Crystal record: Ag2CoSi2O6 (Fdd2)

The starting structure is that of Na2ZnSi2O6 (Fdd2), with Zn replaced by Co, and Na replaced by Ag.

Method
VASP relaxed the atoms and the lattice in PBE+U, with PBE PAW potentials (O, Si, Co, Ag), a 520 eV cutoff, Gaussian smearing of 0.05 eV, U = 3.32 eV on Co d and 4×4×4 k-points along the computed cell's own vectors. r2SCAN was run once at that geometry, with no U, from the same starting spins. The spins are collinear and spin–orbit coupling is left out, so no moment has an orbital part. An atom's moment is the part within a sphere round it, so the atoms' moments needn't add up to the cell's. In a test, such moments on V to Ni lay typically 0.2 to 0.4 μB from measured ordered moments. In a test, a search of spin orders like the one below ended with antiparallel spins for three in four known antiferromagnets, and with parallel ones for seven in eight ferromagnets.

Computing times, on virtual CPUs of a shared Intel Xeon server
Method | k-points | Work | Runs | Total CPU time
PBE+U (VASP) | 4×4×4 | 1 cell of 22 atoms, relaxed | 3 | 1.7 h
r2SCAN (VASP) | 4×4×4 | 1 cell of 22 atoms, fixed geometry | 1 | 82 min
A total includes any relaxation, mostly from another method's geometry, and further runs for band edges, spin states, other properties or references, whose cells and meshes can differ.

The PBE+U formation energy is against the pure elements, each relaxed by the same method but with no U on Co. It includes the fitted corrections of Wang et al. (2021) that the Materials Project uses: −0.687 eV for each O and −1.638 eV for each Co. In a test on known compounds, such values lay typically 0.05 eV per atom from measured enthalpies, and over 0.18 in one case of ten. It doesn't show whether the crystal is stable against other compounds.

Structure
The crystal is orthorhombic (Fdd2). Its 22-atom cell in JSON:
{"lattice_angstrom": [[-3.8867, 0.0, -3.6868], [3.8867, 0.0, -3.6868], [-3.8867, -10.8231, 0.0]], "species": ["O", "O", "O", "O", "O", "O", "O", "O", "O", "O", "O", "O", "Si", "Si", "Si", "Si", "Co", "Co", "Ag", "Ag", "Ag", "Ag"], "fractional": [[0.0941, 0.7253, 0.0404], [0.7253, 0.0941, 0.9596], [0.4348, 0.8846, 0.5404], [0.8846, 0.4348, 0.4596], [0.043, 0.0516, 0.2615], [0.0516, 0.043, 0.7385], [0.54, 0.0545, 0.7615], [0.0545, 0.54, 0.2385], [0.49, 0.7826, 0.1534], [0.7826, 0.49, 0.8466], [0.3934, 0.3792, 0.3466], [0.3792, 0.3934, 0.6534], [0.1779, 0.7758, 0.1702], [0.7758, 0.1779, 0.8298], [0.3556, 0.0981, 0.6702], [0.0981, 0.3556, 0.3298], [0.7675, 0.7675, 0.0], [0.5175, 0.5175, 0.5], [0.6577, 0.3387, 0.1502], [0.3387, 0.6577, 0.8498], [0.9385, 0.558, 0.6502], [0.558, 0.9385, 0.3498]]}

Spin moments in μB, in the same order of atoms:
PBE+U: 0.04 0.04 0.04 0.04 0.00 0.00 0.00 0.00 0.04 0.04 0.04 0.04 0.01 0.01 0.01 0.01 2.70 2.70 0.01 0.01 0.01 0.01
r2SCAN: 0.06 0.06 0.06 0.06 0.00 0.00 0.00 0.00 0.05 0.05 0.05 0.05 0.01 0.01 0.01 0.01 2.65 2.65 0.01 0.01 0.01 0.01

Results
Net spin moment of the 22-atom cell: PBE+U gives 6.00 μB, r2SCAN gives 6.01 μB
Formation energy: PBE+U gives −2.069 eV/atom
Volume: PBE+U gives 14.10 Å³ per atom

In PBE+U the state given has parallel spins, and a gap at the computed k-points. Its spins started with sizes of 4 μB on Co. The crystal was first relaxed from a start with parallel spins, and one other pattern of signs was then tried at that geometry. The first state is the one given. The other had antiparallel spins that cancel, and lay within 1 meV per atom of Co of it, above or below. So small a difference leaves the true order open. The relaxation kept the symmetry of the atoms and their starting spins. Any distortions of under 0.02 Å were then averaged out.